Relaxed structures: TaMoC2

One point defect at a time was put into TaMoC2: Mo vacancy (3-fold site); Ta vacancy (site 2 of 3). The perfect cell has 36 atoms. Its lattice was held, and the atoms relaxed.

TaMoC2 (P-6), relaxed in r2SCAN (VASP):
{"group": "P-6", "cell": {"a": 5.259, "c": 5.841}, "sites": [["C", "6l", 0.0036, 0.6174, 0.2538], ["Mo", "1d", "1/3", "2/3", 0.5], ["Mo", "2g", 0, 0, 0.2489], ["Ta", "1c", "1/3", "2/3", 0], ["Ta", "1e", "2/3", "1/3", 0], ["Ta", "1f", "2/3", "1/3", 0.5]]}

TaMoC2 (started in P-6), relaxed in PBEsol (GPAW):
{"group": "P3", "cell": {"a": 5.215, "c": 5.819}, "sites": [["C", "3d", 0.0041, 0.6161, 0.2542], ["C", "3d", 0.0041, 0.6161, 0.7458], ["Mo", "1a", 0, 0, 0.2487], ["Mo", "1a", 0, 0, 0.7507], ["Mo", "1b", "1/3", "2/3", 0.5001], ["Ta", "1b", "1/3", "2/3", 0.0001], ["Ta", "1c", "2/3", "1/3", 0.0001], ["Ta", "1c", "2/3", "1/3", 0.5001]]}

TaMoC2 (started in P-6), relaxed in SG4 (VASP):
{"group": "P3", "cell": {"a": 5.209, "c": 5.822}, "sites": [["C", "3d", 0.0041, 0.3888, 0.7458], ["C", "3d", 0.0041, 0.3888, 0.2542], ["Mo", "1a", 0, 0, 0.2495], ["Mo", "1a", 0, 0, 0.7511], ["Mo", "1b", "1/3", "2/3", 0.4999], ["Ta", "1b", "1/3", "2/3", 0.9999], ["Ta", "1c", "2/3", "1/3", 0.4999], ["Ta", "1c", "2/3", "1/3", 0.9999]]}

A neutral Mo vacancy (3-fold site) in TaMoC2 (P-6), 36-atom cell, relaxed in r2SCAN (VASP):
{"group": "R3", "cell": {"a": 9.109, "c": 17.524}, "sites": [["C", "9b", 0.0371, 0.5152, 0.4178], ["C", "9b", 0.0726, 0.5345, 0.0842], ["C", "9b", 0.0745, 0.5371, 0.7514], ["C", "9b", 0.0765, 0.5374, 0.9167], ["C", "9b", 0.0798, 0.5373, 0.25], ["C", "9b", 0.0828, 0.5395, 0.5791], ["Mo", "3a", 0, 0, 0.081], ["Mo", "3a", 0, 0, 0.2532], ["Mo", "3a", 0, 0, 0.4184], ["Mo", "3a", 0, 0, 0.5737], ["Mo", "3a", 0, 0, 0.9276], ["Mo", "9b", 0.006, 0.3348, 0.1658], ["Ta", "9b", 0.0022, 0.6687, 0.0008], ["Ta", "9b", 0.0024, 0.667, 0.1667], ["Ta", "9b", 0.0042, 0.3344, 0.9999]]}

A neutral Mo vacancy (3-fold site) in TaMoC2 (P-6), 36-atom cell, relaxed in PBEsol (GPAW):
{"group": "R3", "cell": {"a": 9.032, "c": 17.458}, "sites": [["C", "9b", 0.0371, 0.515, 0.4179], ["C", "9b", 0.0723, 0.5341, 0.0844], ["C", "9b", 0.0739, 0.5364, 0.7515], ["C", "9b", 0.0757, 0.5368, 0.9165], ["C", "9b", 0.0783, 0.5364, 0.2498], ["C", "9b", 0.0815, 0.5385, 0.5792], ["Mo", "3a", 0, 0, 0.0813], ["Mo", "3a", 0, 0, 0.2527], ["Mo", "3a", 0, 0, 0.4183], ["Mo", "3a", 0, 0, 0.5745], ["Mo", "3a", 0, 0, 0.9271], ["Mo", "9b", 0.0057, 0.3347, 0.166], ["Ta", "9b", 0.0001, 0.6648, 0.6672], ["Ta", "9b", 0.0023, 0.6671, 0.1667], ["Ta", "9b", 0.0039, 0.3344, 0.9998]]}

A neutral Mo vacancy (3-fold site) in TaMoC2 (P-6), 36-atom cell, relaxed in SG4 (VASP):
{"group": "R3", "cell": {"a": 9.023, "c": 17.466}, "sites": [["C", "9b", 0.0376, 0.5153, 0.4179], ["C", "9b", 0.0719, 0.5339, 0.0844], ["C", "9b", 0.0734, 0.5361, 0.7515], ["C", "9b", 0.0752, 0.5365, 0.9165], ["C", "9b", 0.0775, 0.536, 0.2496], ["C", "9b", 0.0807, 0.5381, 0.5793], ["Mo", "3a", 0, 0, 0.0814], ["Mo", "3a", 0, 0, 0.2526], ["Mo", "3a", 0, 0, 0.4183], ["Mo", "3a", 0, 0, 0.575], ["Mo", "3a", 0, 0, 0.9265], ["Mo", "9b", 0.0055, 0.3346, 0.166], ["Ta", "9b", 0.0002, 0.6649, 0.6672], ["Ta", "9b", 0.0022, 0.6671, 0.1667], ["Ta", "9b", 0.0038, 0.3343, 0.9998]]}

A neutral Ta vacancy (site 2 of 3) in TaMoC2 (P-6), 36-atom cell, relaxed in r2SCAN (VASP):
{"group": "R3", "cell": {"a": 9.109, "c": 17.524}, "sites": [["C", "9b", 0.0734, 0.8663, 0.0854], ["C", "9b", 0.0745, 0.8676, 0.9169], ["C", "9b", 0.0755, 0.8699, 0.5803], ["C", "9b", 0.0768, 0.8718, 0.7504], ["C", "9b", 0.0887, 0.869, 0.4228], ["C", "9b", 0.0898, 0.87, 0.244], ["Mo", "9b", 0.0016, 0.334, 0.7471], ["Mo", "9b", 0.0022, 0.3337, 0.5863], ["Mo", "9b", 0.004, 0.6668, 0.5], ["Ta", "3a", 0, 0, 0.0021], ["Ta", "3a", 0, 0, 0.1735], ["Ta", "3a", 0, 0, 0.4935], ["Ta", "3a", 0, 0, 0.6647], ["Ta", "3a", 0, 0, 0.8333], ["Ta", "9b", 0.0005, 0.6623, 0.0001]]}

A neutral Ta vacancy (site 2 of 3) in TaMoC2 (P-6), 36-atom cell, relaxed in PBEsol (GPAW):
{"group": "R3", "cell": {"a": 9.032, "c": 17.458}, "sites": [["C", "9b", 0.0723, 0.8659, 0.0856], ["C", "9b", 0.0737, 0.8672, 0.9166], ["C", "9b", 0.074, 0.869, 0.5802], ["C", "9b", 0.0758, 0.8708, 0.7506], ["C", "9b", 0.0866, 0.8688, 0.4217], ["C", "9b", 0.0879, 0.87, 0.2449], ["Mo", "9b", 0.0018, 0.3347, 0.7475], ["Mo", "9b", 0.0025, 0.334, 0.5861], ["Mo", "9b", 0.0034, 0.6667, 0.5], ["Ta", "3a", 0, 0, 0.0018], ["Ta", "3a", 0, 0, 0.1725], ["Ta", "3a", 0, 0, 0.4943], ["Ta", "3a", 0, 0, 0.665], ["Ta", "3a", 0, 0, 0.8333], ["Ta", "9b", 0.0007, 0.663, 0.0001]]}

A neutral Ta vacancy (site 2 of 3) in TaMoC2 (P-6), 36-atom cell, relaxed in SG4 (VASP):
{"group": "R3", "cell": {"a": 9.023, "c": 17.466}, "sites": [["C", "9b", 0.0719, 0.8658, 0.7522], ["C", "9b", 0.0732, 0.8669, 0.5832], ["C", "9b", 0.0732, 0.8686, 0.2469], ["C", "9b", 0.0751, 0.8704, 0.4174], ["C", "9b", 0.0859, 0.8686, 0.0881], ["C", "9b", 0.0873, 0.87, 0.9118], ["Mo", "9b", 0.0018, 0.3346, 0.4146], ["Mo", "9b", 0.0026, 0.334, 0.2524], ["Mo", "9b", 0.0032, 0.6668, 0.1666], ["Ta", "3a", 0, 0, 0.1611], ["Ta", "3a", 0, 0, 0.3317], ["Ta", "3a", 0, 0, 0.5], ["Ta", "3a", 0, 0, 0.6684], ["Ta", "3a", 0, 0, 0.839], ["Ta", "9b", 0.0009, 0.663, 0.6668]]}
